Computed properties of Zn2ZrGe2 (Cmcm)

The starting structure is a calculated one from the Alexandria database (agm005928577).

Method
r2SCAN: meta-GGA DFT (our DFT code), gave the structure
PBEsol: plane-wave DFT (our DFT code), relaxed for itself
PET-OMAD-S: machine-learned potential, relaxed for itself

Computing times, on virtual CPUs of a shared AMD EPYC server
Method | k-points | One run
r2SCAN (our DFT code) | 8×8×8 | 2.3 min on 1 CPU
r2SCAN (VASP) | 8×8×8 | not given
PBEsol (our DFT code) | 8×8×8 | 85 s on 1 CPU
r2SCAN+D3(BJ)-ATM (our DFT code) | 8×8×8 | 85 s on 1 CPU
HSE06 (our DFT code) | 8×8×8 | 67 s on 16 CPUs
PET-OMAD-S | n/a | under 1 s on 1 CPU
One run is the wall time to compute the 10-atom cell from scratch, at fixed geometry with those k-points, plus any analysis of its bands, orbitals and charges, which differs between methods.

The density of states is a broadened average over interpolated bands, and can be 20% or more from the value at the Fermi level itself.

Structure
data_Zn2ZrGe2
_symmetry_space_group_name_H-M 'Cmcm'
_symmetry_Int_Tables_number 63
_cell_length_a 3.812
_cell_length_b 22.747
_cell_length_c 3.816
_cell_angle_alpha 90
_cell_angle_beta 90
_cell_angle_gamma 90
loop_
_atom_site_label
_atom_site_fract_x
_atom_site_fract_y
_atom_site_fract_z
Zn1 0 0.5424 0.25
Zn2 0 0.0415 0.75
Ge1 0 0.378 0.25
Ge2 0 0.25 0.75
Zr1 0 0.1545 0.25

Properties
Formation energy (eV/atom): r2SCAN gives −0.351, PBEsol gives −0.397, PET-OMAD-S gives −0.423
Volume per atom (Å³): r2SCAN gives 16.55, PBEsol gives 16.15, PET-OMAD-S gives 16.13
Bulk modulus (GPa): PBEsol gives 112, PET-OMAD-S gives 108
Density of states at E_F (states/eV per atom): r2SCAN gives 0.28, PBEsol gives 0.30
Shear modulus (GPa): PBEsol gives 54, PET-OMAD-S gives 53
Debye temperature from elasticity (K): PBEsol gives 353, PET-OMAD-S gives 347
Highest phonon at Γ (cm⁻¹): PBEsol gives 241, PET-OMAD-S gives 239

It has no band gap in r2SCAN, and the states at the Fermi level are mainly Zr d and Ge p. It has none in HSE06 either.

Stability
At 0 K, PBEsol finds no imaginary vibration at the zone centre.